Relaxed structures: KMoIn2F6

In KMoIn2F6, every K atom was replaced by Rb or Cs. Each began in the structure of KMoIn2F6, and the atoms and the lattice relaxed within its symmetry.

KMoIn2F6 (Fm-3m), spin-polarized, unstable to distortion according to a learned potential, relaxed in r2SCAN (VASP):
{"group": "Fm-3m", "cell": {"a": 9.043}, "sites": [["F", "24e", 0, 0, 0.2265], ["In", "8c", 0.25, 0.25, 0.25], ["K", "4b", 0, 0, 0.5], ["Mo", "4a", 0, 0, 0]]}

RbMoIn2F6 (Fm-3m), spin-polarized, unstable to distortion according to a learned potential, relaxed in PBE (Quantum ESPRESSO):
{"group": "Fm-3m", "cell": {"a": 9.406}, "sites": [["F", "24e", 0, 0, 0.2188], ["In", "8c", 0.25, 0.25, 0.25], ["Mo", "4a", 0, 0, 0], ["Rb", "4b", 0, 0, 0.5]]}

CsMoIn2F6 (Fm-3m), spin-polarized, unstable to distortion according to a learned potential, relaxed in PBE (Quantum ESPRESSO):
{"group": "Fm-3m", "cell": {"a": 9.675}, "sites": [["Cs", "4b", 0, 0, 0.5], ["F", "24e", 0, 0, 0.212], ["In", "8c", 0.25, 0.25, 0.25], ["Mo", "4a", 0, 0, 0]]}
